Crystal record: K3PtO2 (P42/mnm)

K3PtO2 was built from Rb3PtO2 (P42/mnm; itself made from Rb3NiO2 by substitution) by replacing Rb by K.

Structure relaxed by PBE in the program VASP. Relaxed separately: the machine-learned potential MACE-MPA-0.

Computing times, on virtual CPUs of a shared server
Method | k-points | One run
PBE (VASP) | 5×5×5 | 3 min on 2 CPUs
MACE-MPA-0 | n/a | under 1 s on 1 CPU
One run is the wall time to compute the 12-atom cell from scratch, at fixed geometry with those k-points, plus any analysis of its bands, orbitals and charges, which differs between methods.

The density of states is a broadened average over interpolated bands, and can be 20% or more from the value at the Fermi level itself. The orbitals' densities at the program's own Fermi level add up to more than the PBE density of states. Two such values in three are over 10% too low, and some by half.

{"space_group": "P42/mnm (No. 136)", "abc_angstrom": [6.272, 6.272, 7.131], "angles": [90, 90, 90], "sites": [["O", "4g", 0.2189, 0.7811, 0], ["K", "4d", 0, 0.5, 0.25], ["K", "2b", 0, 0, 0.5], ["Pt", "2a", 0, 0, 0]]}

Property | Method and value
Formation energy (eV/atom) | PBE gives −0.974, MACE-MPA-0 gives −1.089
Volume per atom (Å³) | PBE gives 23.37, MACE-MPA-0 gives 22.87
Bulk modulus (GPa) | MACE-MPA-0 gives 29
Density of states within 0.4 eV of E_F (states/eV per atom) | PBE gives 0.74

It has no band gap in PBE, and the states at the Fermi level are mainly Pt d and O p.

At 0 K, MACE-MPA-0 finds a vibration that is very soft or unstable.